Relaxed structures: ZrMoSi

In ZrMoSi, every Zr atom was replaced by Ti, Nb or Hf. Each began in the structure of ZrMoSi, and the atoms and the lattice relaxed within its symmetry.

ZrMoSi (Fmmm), relaxed in r2SCAN (our DFT code):
{"group": "Fmmm", "cell": {"a": 5.154, "b": 8.393, "c": 9.076}, "sites": [["Mo", "8i", 0, 0, 0.3406], ["Si", "8f", 0.25, 0.25, 0.25], ["Zr", "8h", 0, 0.1597, 0]]}

ZrMoSi (Fmmm), relaxed in PBEsol (our DFT code):
{"group": "Fmmm", "cell": {"a": 5.131, "b": 8.342, "c": 9.002}, "sites": [["Mo", "8i", 0, 0, 0.3413], ["Si", "8f", 0.25, 0.25, 0.25], ["Zr", "8h", 0, 0.1592, 0]]}

ZrMoSi (Fmmm), relaxed in vdW-DF3-opt2 (Quantum ESPRESSO):
{"group": "Fmmm", "cell": {"a": 5.16, "b": 8.387, "c": 9.037}, "sites": [["Mo", "8i", 0, 0, 0.3422], ["Si", "8f", 0.25, 0.25, 0.25], ["Zr", "8h", 0, 0.1593, 0]]}

ZrMoSi (Fmmm), relaxed in r2SCAN+SOC (our DFT code):
{"group": "Fmmm", "cell": {"a": 5.152, "b": 8.396, "c": 9.076}, "sites": [["Mo", "8i", 0, 0, 0.3404], ["Si", "8f", 0.25, 0.25, 0.25], ["Zr", "8h", 0, 0.1598, 0]]}

ZrMoSi (Fmmm), relaxed in HSE06 (our DFT code):
{"group": "Fmmm", "cell": {"a": 5.148, "b": 8.342, "c": 9.025}, "sites": [["Mo", "8i", 0, 0, 0.3408], ["Si", "8f", 0.25, 0.25, 0.25], ["Zr", "8h", 0, 0.1601, 0]]}

TiMoSi (Fmmm), relaxed in PBEsol (our DFT code):
{"group": "Fmmm", "cell": {"a": 4.956, "b": 8.248, "c": 8.541}, "sites": [["Mo", "8i", 0, 0, 0.3458], ["Si", "8f", 0.25, 0.25, 0.25], ["Ti", "8h", 0, 0.1617, 0]]}

TiMoSi (Fmmm), relaxed in r2SCAN+SOC (our DFT code):
{"group": "Fmmm", "cell": {"a": 4.973, "b": 8.296, "c": 8.595}, "sites": [["Mo", "8i", 0, 0, 0.3454], ["Si", "8f", 0.25, 0.25, 0.25], ["Ti", "8h", 0, 0.1625, 0]]}

TiMoSi (Fmmm), relaxed in HSE06 (our DFT code):
{"group": "Fmmm", "cell": {"a": 4.96, "b": 8.271, "c": 8.542}, "sites": [["Mo", "8i", 0, 0, 0.3457], ["Si", "8f", 0.25, 0.25, 0.25], ["Ti", "8h", 0, 0.1633, 0]]}

NbMoSi (Fmmm), relaxed in PBEsol (our DFT code):
{"group": "Fmmm", "cell": {"a": 5.021, "b": 8.382, "c": 8.584}, "sites": [["Mo", "8i", 0, 0, 0.3415], ["Nb", "8h", 0, 0.1606, 0], ["Si", "8f", 0.25, 0.25, 0.25]]}

NbMoSi (Fmmm), relaxed in r2SCAN+SOC (our DFT code):
{"group": "Fmmm", "cell": {"a": 5.042, "b": 8.436, "c": 8.632}, "sites": [["Mo", "8i", 0, 0, 0.3408], ["Nb", "8h", 0, 0.1613, 0], ["Si", "8f", 0.25, 0.25, 0.25]]}

NbMoSi (Fmmm), relaxed in HSE06 (our DFT code):
{"group": "Fmmm", "cell": {"a": 5.041, "b": 8.387, "c": 8.582}, "sites": [["Mo", "8i", 0, 0, 0.3407], ["Nb", "8h", 0, 0.1619, 0], ["Si", "8f", 0.25, 0.25, 0.25]]}

HfMoSi (Fmmm), relaxed in PBEsol (our DFT code):
{"group": "Fmmm", "cell": {"a": 5.084, "b": 8.391, "c": 8.931}, "sites": [["Hf", "8h", 0, 0.1627, 0], ["Mo", "8i", 0, 0, 0.342], ["Si", "8f", 0.25, 0.25, 0.25]]}

HfMoSi (Fmmm), relaxed in vdW-DF3-opt2 (Quantum ESPRESSO):
{"group": "Fmmm", "cell": {"a": 5.107, "b": 8.42, "c": 8.964}, "sites": [["Hf", "8h", 0, 0.1625, 0], ["Mo", "8i", 0, 0, 0.3429], ["Si", "8f", 0.25, 0.25, 0.25]]}

HfMoSi (Fmmm), relaxed in r2SCAN+SOC (our DFT code):
{"group": "Fmmm", "cell": {"a": 5.102, "b": 8.442, "c": 8.972}, "sites": [["Hf", "8h", 0, 0.1631, 0], ["Mo", "8i", 0, 0, 0.3413], ["Si", "8f", 0.25, 0.25, 0.25]]}

HfMoSi (Fmmm), relaxed in HSE06 (our DFT code):
{"group": "Fmmm", "cell": {"a": 5.111, "b": 8.4, "c": 8.973}, "sites": [["Hf", "8h", 0, 0.1641, 0], ["Mo", "8i", 0, 0, 0.3408], ["Si", "8f", 0.25, 0.25, 0.25]]}

TiMoSi (Fmmm), held on the lattice of ZrMoSi, relaxed in r2SCAN (our DFT code):
{"group": "Fmmm", "cell": {"a": 5.154, "b": 8.393, "c": 9.076}, "sites": [["Mo", "8i", 0, 0, 0.3485], ["Si", "8f", 0.25, 0.25, 0.25], ["Ti", "8h", 0, 0.1673, 0]]}

TiMoSi (Fmmm), held on the lattice of ZrMoSi, relaxed in PBEsol (our DFT code):
{"group": "Fmmm", "cell": {"a": 5.131, "b": 8.342, "c": 9.002}, "sites": [["Mo", "8i", 0, 0, 0.3486], ["Si", "8f", 0.25, 0.25, 0.25], ["Ti", "8h", 0, 0.1665, 0]]}

TiMoSi (Fmmm), held on the lattice of ZrMoSi, relaxed in r2SCAN+SOC (our DFT code):
{"group": "Fmmm", "cell": {"a": 5.153, "b": 8.395, "c": 9.076}, "sites": [["Mo", "8i", 0, 0, 0.3481], ["Si", "8f", 0.25, 0.25, 0.25], ["Ti", "8h", 0, 0.1674, 0]]}

TiMoSi (Fmmm), held on the lattice of ZrMoSi, relaxed in HSE06 (our DFT code):
{"group": "Fmmm", "cell": {"a": 5.149, "b": 8.342, "c": 9.025}, "sites": [["Mo", "8i", 0, 0, 0.3526], ["Si", "8f", 0.25, 0.25, 0.25], ["Ti", "8h", 0, 0.1671, 0]]}
